Relaxed structures: TiO2

In TiO2, every O atom was replaced by S or Se. Each began in the structure of TiO2, and the atoms and the lattice relaxed within its symmetry.

TiS2 (P42/mnm), relaxed in r2SCAN (our DFT code):
{"group": "P4_2/mnm", "cell": {"a": 5.864, "c": 3.424}, "sites": [["S", "4f", 0.1975, 0.8025, 0.5], ["Ti", "2a", 0, 0, 0]]}

TiS2 (P42/mnm), relaxed in LDA (Quantum ESPRESSO):
{"group": "P4_2/mnm", "cell": {"a": 5.782, "c": 3.305}, "sites": [["S", "4f", 0.2011, 0.7989, 0.5], ["Ti", "2a", 0, 0, 0]]}

TiSe2 (P42/mnm), unstable to distortion according to a learned potential, relaxed in r2SCAN (our DFT code):
{"group": "P4_2/mnm", "cell": {"a": 6.182, "c": 3.571}, "sites": [["Se", "4f", 0.1989, 0.8011, 0.5], ["Ti", "2a", 0, 0, 0]]}

TiSe2 (P42/mnm), unstable to distortion according to a learned potential, relaxed in PBEsol (our DFT code):
{"group": "P4_2/mnm", "cell": {"a": 6.154, "c": 3.463}, "sites": [["Se", "4f", 0.2021, 0.7979, 0.5], ["Ti", "2a", 0, 0, 0]]}

TiSe2 (P42/mnm), unstable to distortion according to a learned potential, relaxed in LDA (Quantum ESPRESSO):
{"group": "P4_2/mnm", "cell": {"a": 6.095, "c": 3.428}, "sites": [["Se", "4f", 0.203, 0.797, 0.5], ["Ti", "2a", 0, 0, 0]]}
